Relaxed structures from a DFT study of interstitial Mg in HfO2 (P21/c)

They can include metastable forms and reference structures, such as a clean host or a free molecule. Learned potentials proposed many of the starting structures, and made any amorphous part.

A periodic cell (Hf24MgO48, charge +2), relaxed in HSE06:
73
Lattice="5.9776 -5.1817 -5.2301 5.9776 5.1817 -5.2301 3.3847 0 10.4407" pbc="T T T"
O 8.435 0.841 -7.055
Hf 10.156 -0.218 -6.838
Hf 7.291 -2.79 -6.362
Hf 7.292 2.392 -6.377
O 9.061 -1.773 -6.122
O 10.724 1.204 -5.277
O 11.407 -1.221 -5.219
O 6.202 3.923 -5.176
O 6.235 -1.251 -5.149
O 8.044 -3.393 -4.409
O 7.987 1.779 -4.441
Hf 9.968 -2.372 -4.339
Hf 9.678 2.84 -4.113
Hf 6.844 0.276 -3.79
Hf 11.972 0.201 -3.67
O 8.636 -0.872 -3.516
Mg 7.776 -2.398 -2.782
O 5.305 1.31 -2.785
O 5.239 -3.863 -2.721
O 10.393 1.367 -2.723
O 10.91 -1.316 -2.573
O 5.782 3.84 -2.579
O 5.912 -1.433 -2.539
O 7.564 -4.176 -1.875
O 7.631 0.862 -1.883
O 2.488 0.845 -1.803
O 12.706 0.871 -1.815
Hf 4.195 -0.211 -1.585
Hf 9.362 -0.156 -1.552
Hf 14.435 -0.206 -1.577
Hf 6.493 2.377 -1.176
Hf 6.19 -2.853 -0.88
O 8.12 -1.753 -0.923
O 8.168 3.489 -0.871
O 3.071 -1.753 -0.848
O 4.902 1.255 -0.19
O 9.967 1.279 -0.145
O 10.434 -1.237 0.044
O 5.307 -1.255 0.116
O 7.139 -3.45 0.812
O 7.16 1.755 0.75
O 12.261 1.759 0.778
Hf 8.903 -2.374 1.028
Hf 8.893 2.825 1.047
Hf 0.812 0.164 1.477
Hf 6.022 0.228 1.505
Hf 11.098 0.226 1.475
O 7.72 -0.86 1.734
O 12.827 -0.853 1.726
O 2.562 -0.811 1.778
O 7.724 4.335 1.77
O 9.531 1.348 2.447
O 4.404 1.391 2.434
O 9.553 -3.834 2.451
O 4.878 -1.288 2.702
O 10.024 -1.335 2.666
O 10.039 3.859 2.672
O 6.724 0.865 3.372
Hf 8.464 -0.207 3.642
Hf 3.333 -0.169 3.668
Hf 5.56 -2.766 4.112
Hf 5.569 2.388 4.092
O 7.302 -1.722 4.371
O 7.285 3.454 4.361
O 9.102 1.262 5.047
O 9.13 -3.922 5.085
O 3.98 1.278 5.066
O 4.483 -1.228 5.302
O 6.285 1.734 5.99
Hf 8.005 2.797 6.242
Hf 8.009 -2.388 6.253
Hf 5.135 0.215 6.712
O 6.907 -0.843 6.99

A periodic cell (Hf24MgO48, charge +1, net moment 1 μB), relaxed in HSE06:
73
Lattice="5.9776 -5.1817 -5.2301 5.9776 5.1817 -5.2301 3.3847 0 10.4407" pbc="T T T"
O 8.456 0.882 -7.006
Hf 10.146 -0.215 -6.704
Hf 7.282 -2.767 -6.333
Hf 7.33 2.414 -6.293
O 9.01 -1.737 -6.001
O 10.831 1.248 -5.293
O 6.24 -1.236 -5.186
O 11.332 -1.275 -5.09
O 6.231 3.968 -5.072
O 8.02 -3.471 -4.379
O 8.087 1.771 -4.412
Hf 9.79 -2.311 -4.089
Hf 9.822 2.755 -4.12
Hf 6.916 0.237 -3.745
Hf 12.015 0.214 -3.68
Hf 6.684 -4.955 -3.549
O 8.672 -0.791 -3.448
O 5.202 -3.855 -2.671
O 6.061 -1.403 -2.676
O 10.442 1.336 -2.696
O 5.349 1.358 -2.742
O 10.924 -1.331 -2.479
O 5.766 3.851 -2.457
O 7.561 -4.346 -1.763
Hf 4.504 -0.344 -1.775
O 7.593 0.846 -1.793
O 12.742 0.869 -1.799
O 2.529 0.821 -1.726
Hf 9.336 -0.207 -1.506
Hf 14.452 -0.213 -1.522
Hf 6.416 -2.782 -1.062
Hf 6.44 2.365 -1.064
O 8.181 -1.732 -0.813
O 8.16 3.439 -0.835
O 3.047 -1.613 -0.739
O 4.773 1.163 -0.095
O 9.978 1.263 -0.107
O 5.419 -1.269 0.119
O 10.483 -1.249 0.114
Mg 2.927 0.194 0.119
O 7.186 -3.457 0.825
O 7.142 1.739 0.807
O 12.297 1.729 0.794
Hf 8.902 -2.372 1.077
Hf 8.903 2.802 1.084
Hf 11.123 0.225 1.519
Hf 6.02 0.208 1.551
O 12.846 -0.857 1.822
O 2.619 -0.79 1.764
O 7.742 -0.849 1.798
O 7.747 4.311 1.816
O 9.576 -3.836 2.516
O 4.419 1.346 2.514
O 9.553 1.35 2.489
O 4.897 -1.329 2.733
O 10.048 -1.326 2.697
O 10.055 3.857 2.735
O 6.744 0.872 3.429
Hf 3.345 -0.194 3.722
Hf 8.482 -0.189 3.681
Hf 5.582 -2.799 4.149
Hf 5.578 2.378 4.16
O 7.305 -1.722 4.388
O 7.309 3.457 4.429
O 9.115 -3.915 5.139
O 4.014 1.252 5.133
O 9.148 1.288 5.095
O 4.485 -1.247 5.354
O 6.321 1.724 6.06
Hf 8.059 -2.397 6.249
Hf 8.028 2.809 6.307
Hf 5.151 0.21 6.784
O 6.907 -0.87 6.968

A periodic cell (Hf24MgO48), relaxed in HSE06:
73
Lattice="5.9776 -5.1817 -5.2301 5.9776 5.1817 -5.2301 3.3847 0 10.4407" pbc="T T T"
O 8.429 0.827 -7.018
Hf 10.161 -0.183 -6.718
Hf 7.305 -2.802 -6.304
Hf 7.319 2.376 -6.298
O 9.011 -1.696 -5.997
O 10.884 1.269 -5.336
O 6.228 -1.239 -5.163
O 11.355 -1.196 -5.099
O 6.184 3.93 -5.094
O 8.046 1.772 -4.43
O 7.995 -3.41 -4.346
Hf 9.818 -2.187 -4.107
Hf 6.884 0.26 -3.741
Hf 12.022 0.279 -3.699
Hf 6.67 -5.001 -3.612
O 8.632 -0.759 -3.445
O 5.221 -3.831 -2.7
O 5.324 1.331 -2.742
O 10.462 1.361 -2.721
O 5.876 -1.374 -2.607
O 10.925 -1.326 -2.491
O 5.725 3.846 -2.463
O 7.58 -4.387 -1.799
O 7.609 0.862 -1.808
O 12.761 0.901 -1.806
O 2.53 0.803 -1.664
Hf 4.361 -0.287 -1.561
Hf 9.346 -0.176 -1.523
Hf 14.44 -0.224 -1.524
Hf 6.497 -2.813 -1.129
Hf 6.443 2.36 -1.08
O 3.127 -1.842 -0.926
O 8.279 -1.784 -0.879
O 8.15 3.45 -0.775
O 9.974 1.263 -0.111
O 4.83 1.378 -0.15
O 5.692 -1.325 -0.018
O 10.505 -1.246 0.111
Mg 3.293 0.404 0.744
O 7.256 -3.489 0.777
O 7.154 1.709 0.797
O 12.289 1.729 0.799
Hf 3.87 -2.291 0.977
Hf 8.939 -2.377 1.065
Hf 8.873 2.79 1.107
Hf 5.978 0.146 1.485
Hf 11.125 0.215 1.517
O 2.435 -0.909 1.847
O 7.738 -0.908 1.797
O 12.848 -0.853 1.799
O 7.728 4.304 1.835
O 4.311 1.316 2.398
O 9.593 -3.851 2.511
O 9.538 1.33 2.491
O 4.895 -1.32 2.748
O 10.049 -1.345 2.711
O 10.04 3.846 2.748
O 6.702 0.86 3.394
Hf 3.329 -0.242 3.747
Hf 8.459 -0.21 3.664
Hf 5.562 -2.799 4.14
Hf 5.572 2.36 4.137
O 7.279 -1.702 4.411
O 7.278 3.444 4.423
O 9.107 -3.919 5.124
O 4.029 1.227 5.1
O 9.096 1.26 5.095
O 4.477 -1.267 5.379
O 6.29 1.724 6.061
Hf 8.035 -2.356 6.267
Hf 8.004 2.786 6.31
Hf 5.157 0.181 6.797
O 6.886 -0.862 7.021

A periodic cell (Hf24MgO48, charge -1, net moment 1 μB), relaxed in HSE06:
73
Lattice="5.9776 -5.1817 -5.2301 5.9776 5.1817 -5.2301 3.3847 0 10.4407" pbc="T T T"
O 8.455 0.856 -7.016
Hf 10.169 -0.221 -6.733
Hf 7.285 -2.78 -6.352
Hf 7.329 2.398 -6.309
O 9.047 -1.767 -6.038
O 6.341 -1.259 -5.253
O 10.815 1.238 -5.298
O 11.348 -1.258 -5.11
O 6.213 3.962 -5.082
O 8.082 -3.511 -4.433
O 8.032 1.778 -4.412
Hf 9.806 -2.31 -4.114
Hf 9.779 2.733 -4.137
Hf 6.83 0.159 -3.742
Hf 11.999 0.223 -3.688
Hf 6.705 -4.923 -3.601
O 8.7 -0.787 -3.475
O 5.211 -3.888 -2.67
O 10.439 1.339 -2.699
O 5.318 1.4 -2.724
O 6.302 -1.53 -2.621
O 10.937 -1.339 -2.489
O 5.79 3.858 -2.483
Hf 4.439 -0.405 -2.08
O 7.582 -4.327 -1.793
O 2.51 0.818 -1.775
O 7.593 0.844 -1.8
O 12.731 0.878 -1.811
Hf 9.32 -0.207 -1.537
Hf 14.435 -0.204 -1.507
Hf 6.413 -2.78 -1.056
Hf 6.411 2.336 -1.083
O 8.131 3.442 -0.857
O 3.042 -1.667 -0.775
O 8.197 -1.727 -0.783
O 4.823 1.22 -0.062
O 9.966 1.263 -0.127
Mg 3.067 0.179 0.026
O 5.369 -1.28 0.111
O 10.496 -1.248 0.096
O 7.192 -3.463 0.832
O 7.16 1.719 0.797
O 12.31 1.686 0.759
Hf 8.902 -2.354 1.076
Hf 8.879 2.801 1.072
Hf 6.003 0.198 1.527
Hf 11.136 0.236 1.495
O 2.644 -0.769 1.713
O 7.729 -0.853 1.796
O 12.841 -0.884 1.809
O 7.718 4.311 1.806
O 9.514 -3.831 2.524
O 4.42 1.344 2.514
O 9.561 1.345 2.461
O 4.893 -1.328 2.727
O 10.047 -1.335 2.662
O 9.975 3.853 2.748
O 6.748 0.881 3.406
Hf 3.33 -0.206 3.701
Hf 8.491 -0.195 3.688
Hf 5.595 -2.792 4.17
Hf 5.573 2.366 4.152
O 7.303 -1.683 4.393
O 7.286 3.462 4.426
O 9.149 -3.919 5.133
O 3.989 1.259 5.113
O 9.123 1.298 5.062
O 4.422 -1.248 5.322
O 6.321 1.689 6.043
Hf 8.094 -2.285 6.308
Hf 8.037 2.804 6.297
Hf 5.071 0.212 6.769
O 6.547 -1.065 6.95

A periodic cell (Hf24MgO48, charge -2), relaxed in HSE06:
73
Lattice="5.9776 -5.1817 -5.2301 5.9776 5.1817 -5.2301 3.3847 0 10.4407" pbc="T T T"
O 8.463 0.874 -7.02
Hf 10.183 -0.241 -6.765
Hf 7.287 2.388 -6.323
O 8.907 -1.735 -6.006
Mg 7.123 -2.775 -5.758
O 10.813 1.222 -5.316
O 6.346 3.976 -5.154
O 11.293 -1.284 -5.125
O 6.109 -1.234 -5.015
O 8.03 1.729 -4.401
O 8.047 -3.488 -4.214
Hf 9.742 -2.425 -4.131
Hf 9.748 2.791 -4.127
Hf 6.883 0.194 -3.692
Hf 11.955 0.194 -3.679
O 8.602 -0.876 -3.408
O 5.374 1.291 -2.732
O 10.374 1.318 -2.719
O 5.277 -3.826 -2.636
O 10.871 -1.386 -2.473
O 5.852 3.863 -2.493
O 5.767 -1.336 -2.439
O 7.623 0.835 -1.781
O 2.432 0.953 -1.79
O 7.575 -4.363 -1.726
O 12.623 0.799 -1.738
Hf 9.316 -0.258 -1.505
Hf 4.167 -0.214 -1.533
Hf 14.432 -0.187 -1.475
Hf 6.401 2.347 -1.097
Hf 6.438 -2.825 -1.03
O 8.202 -1.763 -0.773
O 3.052 -1.734 -0.794
O 8.109 3.427 -0.809
O 4.825 1.242 -0.126
O 9.944 1.204 -0.109
O 5.346 -1.276 0.138
O 10.616 -1.337 0.212
O 7.139 -3.497 0.838
O 7.145 1.68 0.786
O 12.176 1.861 0.847
Hf 8.838 2.809 1.097
Hf 8.99 -2.48 1.151
Hf 6.034 0.161 1.535
Hf 11.077 0.299 1.528
Hf 0.84 0.207 1.576
O 12.913 -0.656 1.66
O 2.605 -0.889 1.824
O 7.741 -0.919 1.827
O 7.626 4.227 1.835
Hf 11.836 -2.425 2.423
O 9.228 -4.039 2.473
O 4.469 1.294 2.491
O 9.493 1.366 2.506
O 4.92 -1.361 2.731
O 10.062 -1.279 2.741
O 9.993 3.815 2.712
O 6.769 0.831 3.404
Hf 8.478 -0.266 3.7
Hf 3.325 -0.246 3.697
Hf 5.607 2.326 4.133
Hf 5.547 -2.806 4.151
O 7.262 -1.744 4.429
O 7.329 3.389 4.399
O 3.99 1.233 5.054
O 9.179 1.224 5.077
O 8.997 -3.948 5.245
O 4.393 -1.281 5.306
O 6.447 1.588 5.986
Hf 8.177 2.796 6.237
Hf 7.967 -2.362 6.372
Hf 4.988 0.218 6.772
O 6.805 -0.852 7.083

A periodic cell (Hf24MgO48, charge +1, net moment 1 μB), relaxed in HSE06:
73
Lattice="5.9776 -5.1817 -5.2301 5.9776 5.1817 -5.2301 3.3847 0 10.4407" pbc="T T T"
O 8.446 0.849 -7.068
Hf 10.207 -0.191 -6.824
Hf 7.302 -2.78 -6.366
Hf 7.308 2.386 -6.371
O 9.064 -1.747 -6.115
O 6.237 -1.243 -5.16
O 11.432 -1.243 -5.207
O 10.586 1.145 -5.219
O 6.202 3.927 -5.182
O 8.037 -3.375 -4.402
O 7.977 1.798 -4.435
Hf 9.949 -2.354 -4.331
Hf 9.741 2.821 -4.145
Hf 6.846 0.283 -3.787
Hf 11.964 0.199 -3.677
O 8.609 -0.89 -3.487
O 5.245 -3.846 -2.751
O 5.303 1.328 -2.789
Mg 7.73 -2.417 -2.745
O 10.399 1.357 -2.694
O 5.879 -1.395 -2.555
O 10.903 -1.316 -2.573
O 5.798 3.847 -2.58
O 7.596 -4.228 -1.888
O 7.625 0.86 -1.876
O 2.489 0.853 -1.806
O 12.715 0.868 -1.817
Hf 4.214 -0.203 -1.589
Hf 14.444 -0.203 -1.58
Hf 9.352 -0.168 -1.543
Hf 6.491 2.383 -1.171
Hf 6.134 -2.871 -0.854
O 3.099 -1.771 -0.88
O 8.121 -1.76 -0.914
O 8.185 3.469 -0.873
O 4.888 1.291 -0.197
O 9.971 1.27 -0.133
O 10.44 -1.243 0.045
O 5.307 -1.173 0.084
O 7.17 1.748 0.748
O 7.136 -3.458 0.823
O 12.271 1.756 0.774
Hf 8.885 -2.377 1.015
Hf 8.899 2.822 1.046
Hf 0.843 0.161 1.479
Hf 6.012 0.236 1.494
Hf 11.112 0.223 1.481
O 7.716 -0.859 1.735
O 12.83 -0.86 1.728
O 2.581 -0.82 1.753
O 7.727 4.329 1.77
O 9.551 -3.833 2.444
O 4.418 1.389 2.427
O 9.536 1.349 2.451
O 4.904 -1.301 2.696
O 10.024 -1.335 2.66
O 10.046 3.86 2.673
O 6.731 0.872 3.374
Hf 3.327 -0.177 3.645
Hf 8.463 -0.206 3.636
Hf 5.56 -2.773 4.111
Hf 5.566 2.385 4.092
O 7.305 -1.723 4.363
O 7.283 3.458 4.358
O 9.1 1.262 5.044
O 9.143 -3.917 5.072
O 3.986 1.27 5.06
O 4.49 -1.236 5.304
O 6.29 1.736 5.985
Hf 8.018 -2.376 6.25
Hf 8.009 2.81 6.239
Hf 5.133 0.218 6.707
O 6.898 -0.835 6.977

A periodic cell (Hf24MgO48, charge +2), relaxed in DD-RSH-CAM:
73
Lattice="5.9776 -5.1817 -5.2301 5.9776 5.1817 -5.2301 3.3847 0 10.4407" pbc="T T T"
O 8.441 0.851 -7.068
Hf 10.152 -0.216 -6.839
Hf 7.294 -2.787 -6.359
Hf 7.295 2.395 -6.376
O 9.055 -1.762 -6.107
O 10.737 1.208 -5.282
O 11.395 -1.226 -5.215
O 6.192 3.923 -5.172
O 6.226 -1.251 -5.145
O 7.994 1.771 -4.454
O 8.043 -3.391 -4.407
Hf 9.963 -2.377 -4.339
Hf 9.674 2.837 -4.114
Hf 6.847 0.278 -3.791
Hf 11.976 0.198 -3.67
O 8.626 -0.883 -3.502
Mg 7.772 -2.399 -2.782
O 5.314 1.309 -2.788
O 5.247 -3.866 -2.723
O 10.402 1.365 -2.726
O 10.901 -1.313 -2.572
O 5.773 3.842 -2.576
O 5.907 -1.432 -2.537
O 7.571 -4.166 -1.887
O 7.637 0.873 -1.895
O 2.494 0.856 -1.813
O 12.712 0.881 -1.829
Hf 4.192 -0.207 -1.583
Hf 9.359 -0.152 -1.553
Hf 14.433 -0.204 -1.578
Hf 6.497 2.38 -1.175
Hf 6.196 -2.849 -0.88
O 8.116 -1.751 -0.923
O 8.162 3.498 -0.859
O 3.065 -1.741 -0.836
O 4.909 1.259 -0.191
O 9.976 1.281 -0.149
O 10.424 -1.238 0.045
O 5.299 -1.261 0.118
O 7.167 1.744 0.738
O 7.144 -3.46 0.798
O 12.268 1.748 0.765
Hf 8.899 -2.377 1.024
Hf 8.89 2.822 1.047
Hf 0.815 0.161 1.479
Hf 6.026 0.224 1.504
Hf 11.102 0.224 1.475
O 7.714 -0.871 1.744
O 12.82 -0.864 1.739
O 2.555 -0.821 1.792
O 7.718 4.325 1.783
O 9.563 -3.834 2.448
O 9.541 1.346 2.444
O 4.415 1.388 2.431
O 4.869 -1.288 2.705
O 10.015 -1.334 2.669
O 10.03 3.861 2.675
O 6.731 0.874 3.358
Hf 8.46 -0.205 3.641
Hf 3.332 -0.169 3.668
Hf 5.563 -2.764 4.112
Hf 5.573 2.391 4.091
O 7.296 -1.712 4.383
O 7.279 3.463 4.373
O 9.111 1.264 5.043
O 9.139 -3.921 5.084
O 3.99 1.28 5.061
O 4.475 -1.23 5.306
O 6.292 1.724 5.977
Hf 8.001 2.794 6.241
Hf 8.006 -2.391 6.252
Hf 5.139 0.212 6.714
O 6.902 -0.853 7.004

A periodic cell (Hf24MgO48, charge +1, net moment 1 μB), relaxed in DD-RSH-CAM:
73
Lattice="5.9776 -5.1817 -5.2301 5.9776 5.1817 -5.2301 3.3847 0 10.4407" pbc="T T T"
O 8.462 0.891 -7.018
Hf 10.142 -0.211 -6.706
Hf 7.285 -2.763 -6.332
Hf 7.332 2.415 -6.293
O 9.003 -1.726 -5.988
O 10.84 1.25 -5.295
O 6.23 -1.239 -5.185
O 11.322 -1.276 -5.087
O 6.219 3.965 -5.069
O 8.029 -3.483 -4.392
O 8.094 1.759 -4.426
Hf 9.787 -2.311 -4.088
Hf 9.82 2.752 -4.122
Hf 6.923 0.232 -3.745
Hf 12.019 0.212 -3.679
Hf 6.689 -4.962 -3.549
O 8.667 -0.8 -3.435
O 5.215 -3.861 -2.676
O 6.052 -1.397 -2.675
O 10.451 1.335 -2.7
O 5.362 1.355 -2.748
O 10.915 -1.33 -2.475
O 5.757 3.855 -2.454
O 7.567 -4.335 -1.777
Hf 4.497 -0.339 -1.772
O 7.6 0.858 -1.805
O 12.748 0.878 -1.811
O 2.53 0.824 -1.726
Hf 9.333 -0.204 -1.506
Hf 14.447 -0.21 -1.522
Hf 6.418 -2.777 -1.061
Hf 6.442 2.367 -1.065
O 8.175 -1.721 -0.801
O 8.153 3.45 -0.825
O 3.037 -1.605 -0.725
O 4.779 1.166 -0.094
O 9.987 1.266 -0.11
O 5.411 -1.272 0.124
O 10.473 -1.251 0.118
Mg 2.932 0.192 0.117
O 7.192 -3.467 0.811
O 7.147 1.729 0.794
O 12.303 1.718 0.782
Hf 8.898 -2.375 1.077
Hf 8.899 2.8 1.083
Hf 11.126 0.222 1.52
Hf 6.024 0.205 1.551
O 7.736 -0.858 1.81
O 12.84 -0.867 1.834
O 2.62 -0.789 1.763
O 7.741 4.301 1.829
O 9.585 -3.837 2.515
O 4.429 1.345 2.51
O 9.56 1.348 2.485
O 4.887 -1.328 2.735
O 10.039 -1.325 2.701
O 10.044 3.858 2.74
O 6.75 0.882 3.417
Hf 3.341 -0.191 3.719
Hf 8.478 -0.188 3.681
Hf 5.585 -2.797 4.15
Hf 5.581 2.38 4.162
O 7.299 -1.713 4.4
O 7.303 3.466 4.443
O 9.124 -3.912 5.139
O 4.023 1.252 5.129
O 9.158 1.288 5.093
O 4.475 -1.248 5.358
O 6.326 1.714 6.05
Hf 8.055 -2.399 6.248
Hf 8.023 2.805 6.308
Hf 5.155 0.207 6.788
O 6.901 -0.88 6.979

A periodic cell (Hf24MgO48), relaxed in DD-RSH-CAM:
73
Lattice="5.9776 -5.1817 -5.2301 5.9776 5.1817 -5.2301 3.3847 0 10.4407" pbc="T T T"
O 8.435 0.836 -7.031
Hf 10.158 -0.179 -6.719
Hf 7.308 -2.799 -6.302
Hf 7.321 2.376 -6.299
O 9.005 -1.684 -5.984
O 10.894 1.27 -5.34
O 6.219 -1.242 -5.16
O 11.344 -1.195 -5.094
O 6.174 3.928 -5.09
O 8.006 -3.422 -4.359
O 8.049 1.763 -4.442
Hf 9.815 -2.185 -4.106
Hf 6.888 0.256 -3.739
Hf 12.027 0.277 -3.699
Hf 6.676 -5.005 -3.611
O 8.627 -0.768 -3.432
O 5.234 -3.835 -2.704
O 5.333 1.329 -2.745
O 10.474 1.358 -2.722
O 5.865 -1.373 -2.603
O 10.914 -1.324 -2.487
O 5.717 3.851 -2.462
O 7.586 -4.374 -1.812
O 7.613 0.872 -1.818
O 12.769 0.909 -1.818
O 2.534 0.813 -1.676
Hf 4.354 -0.285 -1.563
Hf 9.341 -0.173 -1.523
Hf 14.438 -0.222 -1.524
Hf 6.502 -2.809 -1.126
Hf 6.445 2.364 -1.08
O 3.121 -1.837 -0.918
O 8.273 -1.773 -0.864
O 8.143 3.461 -0.764
O 4.836 1.38 -0.151
O 9.984 1.265 -0.114
O 5.683 -1.332 -0.019
O 10.495 -1.248 0.116
Mg 3.3 0.405 0.748
O 7.262 -3.498 0.767
O 7.159 1.7 0.783
O 12.295 1.718 0.787
Hf 3.865 -2.295 0.976
Hf 8.934 -2.379 1.066
Hf 8.869 2.788 1.104
Hf 5.98 0.142 1.483
Hf 11.129 0.212 1.517
O 7.731 -0.917 1.809
O 12.842 -0.863 1.811
O 7.722 4.295 1.847
O 2.438 -0.905 1.85
O 4.319 1.317 2.394
O 9.604 -3.853 2.509
O 9.545 1.327 2.486
O 10.039 -1.343 2.715
O 4.886 -1.32 2.752
O 10.031 3.847 2.75
O 6.705 0.87 3.382
Hf 3.324 -0.239 3.746
Hf 8.454 -0.209 3.663
Hf 5.567 -2.798 4.141
Hf 5.576 2.364 4.14
O 7.273 -1.693 4.424
O 7.273 3.453 4.436
O 9.118 -3.918 5.123
O 4.038 1.229 5.096
O 9.105 1.26 5.093
O 4.467 -1.268 5.381
O 6.296 1.714 6.05
Hf 8.031 -2.359 6.267
Hf 8 2.783 6.31
Hf 5.16 0.179 6.797
O 6.879 -0.873 7.031

A periodic cell (Hf24MgO48, charge -1, net moment 1 μB), relaxed in DD-RSH-CAM:
73
Lattice="5.9776 -5.1817 -5.2301 5.9776 5.1817 -5.2301 3.3847 0 10.4407" pbc="T T T"
O 8.464 0.868 -7.031
Hf 10.168 -0.216 -6.734
Hf 7.286 -2.777 -6.348
Hf 7.331 2.4 -6.31
O 9.04 -1.753 -6.024
O 6.33 -1.266 -5.252
O 10.826 1.242 -5.301
O 11.338 -1.26 -5.105
O 6.201 3.958 -5.077
O 8.092 -3.524 -4.446
O 8.042 1.764 -4.429
Hf 9.804 -2.313 -4.113
Hf 9.78 2.731 -4.142
Hf 6.835 0.153 -3.743
Hf 12.002 0.221 -3.689
Hf 6.712 -4.93 -3.605
O 8.695 -0.801 -3.459
O 5.227 -3.896 -2.673
O 10.447 1.337 -2.706
O 5.332 1.401 -2.727
O 6.296 -1.522 -2.613
O 10.928 -1.337 -2.485
O 5.782 3.862 -2.48
Hf 4.43 -0.4 -2.089
O 7.591 -4.317 -1.81
O 2.51 0.821 -1.775
O 7.601 0.857 -1.813
O 12.738 0.888 -1.824
Hf 9.317 -0.203 -1.536
Hf 14.432 -0.203 -1.505
Hf 6.42 -2.778 -1.058
Hf 6.413 2.338 -1.083
O 3.032 -1.655 -0.762
O 8.19 -1.714 -0.768
O 8.123 3.454 -0.847
O 4.827 1.222 -0.06
O 9.974 1.266 -0.131
Mg 3.074 0.181 0.022
O 5.366 -1.287 0.118
O 10.486 -1.25 0.101
O 12.312 1.676 0.746
O 7.201 -3.476 0.818
O 7.167 1.707 0.782
Hf 8.899 -2.356 1.078
Hf 8.875 2.799 1.071
Hf 6.005 0.196 1.528
Hf 11.138 0.232 1.495
O 2.649 -0.766 1.708
O 7.72 -0.864 1.811
O 12.834 -0.894 1.823
O 7.71 4.299 1.82
O 9.523 -3.832 2.523
O 4.431 1.342 2.513
O 9.569 1.343 2.456
O 4.883 -1.327 2.731
O 10.037 -1.333 2.667
O 9.964 3.855 2.752
O 6.755 0.893 3.394
Hf 3.329 -0.203 3.699
Hf 8.487 -0.194 3.69
Hf 5.597 -2.791 4.169
Hf 5.575 2.368 4.153
O 7.295 -1.673 4.406
O 7.277 3.472 4.441
O 9.16 -3.92 5.132
O 3.998 1.262 5.109
O 9.133 1.299 5.058
O 4.41 -1.249 5.325
O 6.325 1.68 6.036
Hf 8.086 -2.286 6.312
Hf 8.034 2.801 6.298
Hf 5.068 0.21 6.771
O 6.534 -1.071 6.956

A periodic cell (Hf24MgO48, charge -2), relaxed in DD-RSH-CAM:
73
Lattice="5.9776 -5.1817 -5.2301 5.9776 5.1817 -5.2301 3.3847 0 10.4407" pbc="T T T"
O 8.469 0.887 -7.032
Hf 10.184 -0.233 -6.764
Hf 7.29 2.392 -6.323
O 8.899 -1.729 -6.007
Mg 7.123 -2.77 -5.74
O 10.822 1.225 -5.32
O 11.279 -1.286 -5.123
O 6.331 3.972 -5.149
O 6.104 -1.236 -5.011
O 8.038 1.72 -4.414
O 8.053 -3.498 -4.227
Hf 9.738 -2.43 -4.134
Hf 9.746 2.79 -4.128
Hf 6.889 0.191 -3.693
Hf 11.96 0.19 -3.68
O 8.596 -0.889 -3.397
O 5.393 1.284 -2.735
O 10.386 1.317 -2.726
O 5.286 -3.828 -2.64
O 10.862 -1.385 -2.471
O 5.843 3.868 -2.49
O 5.761 -1.337 -2.437
O 7.636 0.847 -1.796
O 2.439 0.948 -1.792
O 7.585 -4.351 -1.742
O 12.628 0.809 -1.749
Hf 9.315 -0.256 -1.508
Hf 4.17 -0.215 -1.534
Hf 14.428 -0.185 -1.475
Hf 6.405 2.349 -1.101
Hf 6.444 -2.825 -1.029
O 8.197 -1.752 -0.762
O 3.047 -1.723 -0.782
O 8.099 3.441 -0.794
O 4.836 1.245 -0.132
O 9.953 1.209 -0.117
O 5.341 -1.279 0.143
O 10.606 -1.336 0.213
O 7.144 -3.509 0.825
O 7.151 1.668 0.772
O 12.184 1.855 0.833
Hf 8.831 2.806 1.096
Hf 8.988 -2.487 1.151
Hf 6.037 0.16 1.537
Hf 11.077 0.306 1.519
Hf 0.844 0.205 1.577
O 12.895 -0.66 1.678
O 2.599 -0.9 1.836
O 7.733 -0.929 1.843
O 7.618 4.215 1.848
Hf 11.831 -2.441 2.428
O 9.225 -4.054 2.465
O 4.478 1.291 2.487
O 9.507 1.367 2.5
O 4.91 -1.359 2.735
O 10.062 -1.27 2.732
O 9.982 3.816 2.714
O 6.778 0.842 3.394
Hf 8.482 -0.265 3.7
Hf 3.321 -0.245 3.697
Hf 5.548 -2.803 4.15
Hf 5.609 2.33 4.135
O 7.257 -1.731 4.441
O 7.321 3.397 4.416
O 3.996 1.232 5.05
O 9.187 1.228 5.075
O 9.007 -3.945 5.246
O 4.384 -1.282 5.31
O 6.438 1.594 5.987
Hf 8.166 2.79 6.249
Hf 7.969 -2.364 6.372
Hf 4.991 0.22 6.776
O 6.802 -0.861 7.094
